Crystal record: HfWSe4 (C2/m)

HfWSe4 was derived from HfSnS4 (C2/m) by replacing S by Se, then replacing Sn by W.

How was it computed?
The geometry is from r2SCAN+rVV10 (our DFT code, 500 eV cutoff) under symmetry constraints. Single-point runs followed with the hybrid HSE06 (our DFT code). Values from rVV10 (our DFT code) follow a separate relaxation.

Computing times, on virtual CPUs of a shared AMD EPYC server
Method | k-points | One run
r2SCAN+rVV10 (our DFT code) | 10×7×10 | 94 s on 2 CPUs
rVV10 (our DFT code) | 10×7×10 | 1.7 min on 1 CPU
OFR2 (VASP) | 10×7×10 | not given
r2SCAN (our DFT code) | 10×7×10 | 1.7 min on 1 CPU
HISS (our DFT code) | 6×4×6 | 4.2 min on 2 CPUs
HSE06 (our DFT code) | 10×7×10 | 69 s on 16 CPUs
One run is the wall time to compute the 6-atom cell from scratch, at fixed geometry with those k-points, plus any analysis of its bands, orbitals and charges, which differs between methods.

A machine-learned potential finds that this structure, once disturbed, distorts and gains at least 54 meV per atom. HSE06 tends to make a metal's bands too wide and its moments too large, so a GGA is often nearer to measurement. The density of states is a broadened average over interpolated bands, and can be 20% or more from the value at the Fermi level itself.

What does the calculation predict?
Property | Method and value
Formation energy (eV/atom) | r2SCAN+rVV10 gives −0.854, rVV10 gives −0.678
Volume per atom (Å³) | r2SCAN+rVV10 gives 22.60, rVV10 gives 23.28
Bulk modulus (GPa) | rVV10 gives 40
Density of states at E_F (states/eV per atom) | r2SCAN+rVV10 gives 0.52, HSE06 gives 0.43, rVV10 gives 0.58
Shear modulus (GPa) | rVV10 gives 25
Highest phonon at Γ (cm⁻¹) | r2SCAN+rVV10 gives 250, rVV10 gives 233

It has no band gap in r2SCAN+rVV10, and the states at the Fermi level are mainly W d and Se p. It has none in HSE06 either.

What is known of its stability?
At 0 K, r2SCAN+rVV10 finds no imaginary vibration at the zone centre.

Where are the atoms?
The crystal is monoclinic, C2/m (No. 12), with a = 13.889 Å, b = 3.532 Å, c = 6.131 Å, β = 115.6°. Its sites are Se 4i (0.1275, 0, 0.782), 4i (0.6302, 0, 0.303); W 2d (0, 1/2, 1/2); Hf 2a (0, 0, 0).